Monoclinic Sb4Ga3BN8 from first principles

This crystal was built from In4Ga3AlN8 (Pm; itself made from InN by substitution) by replacing Al by B, then replacing In by Sb.

Structure relaxed by PBE in the program VASP. Relaxed separately: the machine-learned potential PET-OMat-S.

Computing times, on virtual CPUs of a shared server
Method | k-points | One run
PBE (VASP) | 6×10×3 | 4.6 min on 4 CPUs
LAK (VASP) | 6×10×3 | 5.1 min on 16 CPUs
PET-OMat-S | n/a | under 1 s on 1 CPU
One run is the wall time to compute the 16-atom cell from scratch, at fixed geometry with those k-points, plus any analysis of its bands, orbitals and charges, which differs between methods.

An atom moved by 1.2 Å as the cell relaxed, so its bonds may not be those that it was built with. The cell's proportions changed by 41% as it relaxed. A machine-learned potential finds that this structure, once disturbed, distorts and gains at least 56 meV per atom. The density of states is a broadened average over interpolated bands, and can be 20% or more from the value at the Fermi level itself.

The crystal is monoclinic (Pm). Its primitive cell in fractional coordinates:
a, b, c = 5.498, 3.196, 14.18 Å; α, β, γ = 90°, 82.74°, 90°
N 0.7231 0.5 0.4679
N 0.1524 0.5 0.1169
N 0.8864 0.5 0.9246
N 0.1984 0.5 0.7623
N 0.2352 0 0.4682
N 0.6584 0 0.1132
N 0.3769 0 0.9339
N 0.8173 0 0.7766
B 0.929 0.5 0.8128
Ga 0.1945 0.5 0.9792
Ga 0.0663 0.5 0.4643
Ga 0.7067 0 0.9724
Sb 0.7898 0.5 0.2033
Sb 0.2943 0 0.2036
Sb 0.4305 0 0.7818
Sb 0.5409 0 0.5391

At 0 K, PET-OMat-S finds it unstable, with imaginary vibration at the zone centre (down to 343i cm⁻¹). In PBE it is unstable against its elements.

Formation energy (eV/atom): PBE gives 0.209, PET-OMat-S gives 0.160
Volume per atom (Å³): PBE gives 15.45, PET-OMat-S gives 15.88
Density of states within 0.4 eV of E_F (states/eV per atom): PBE gives 0.20

It has no band gap in PBE.